Relaxed structures: PtSiS

Films of PtSiS with (001) faces were cut to different thicknesses. Each has the bulk's composition, and bare surfaces. The in-plane lattice was held at the bulk's, and all atoms relaxed.

PtSiS (P213), relaxed in PBE (GPAW):
{"group": "P2_13", "cell": {"a": 5.841}, "sites": [["Pt", "4a", 0.0086, 0.0086, 0.0086], ["S", "4a", 0.1131, 0.6131, 0.8869], ["Si", "4a", 0.108, 0.892, 0.392]]}

The (001) surface of PtSiS (P213), 5.8 Å film, relaxed in PBE (GPAW):
12
Lattice="5.8406 0 0 0 5.8406 0 0 0 17.2343" pbc="T T F"
S 3.801 3.576 6.568
S 0.881 5.185 6.568
Pt 3.135 0.006 7.259
Pt 0.215 2.915 7.259
Si 5.37 0.667 7.679
Si 2.45 2.253 7.679
Si 0.47 3.588 9.555
Si 3.391 5.173 9.555
Pt 2.705 2.926 9.975
Pt 5.626 5.835 9.975
S 2.039 0.655 10.667
S 4.96 2.265 10.667

The (001) surface of PtSiS (P213), 11.7 Å film, relaxed in PBE (GPAW):
24
Lattice="5.8406 0 0 0 5.8406 0 0 0 23.067" pbc="T T F"
S 3.77 3.83 6.469
Pt 0.217 3.196 6.919
Si 5.229 1.133 7.235
Pt 3.115 0.163 7.308
Si 2.368 2.459 7.585
S 0.821 5.333 7.683
S 5.081 1.931 9.519
Si 3.543 4.962 9.472
Pt 2.828 2.759 9.984
Pt 5.779 5.537 10.166
Si 0.624 3.307 10.633
S 2.237 0.435 10.696
Si 5.216 0.387 12.434
S 3.604 3.355 12.371
Pt 0.061 2.616 12.901
Pt 3.012 5.68 13.083
S 0.76 4.851 13.548
Si 2.298 2.041 13.595
S 5.02 2.412 15.384
Si 3.473 5.379 15.482
Pt 2.726 3.083 15.758
Si 0.611 4.053 15.832
Pt 5.623 0.275 16.148
S 2.07 0.909 16.598
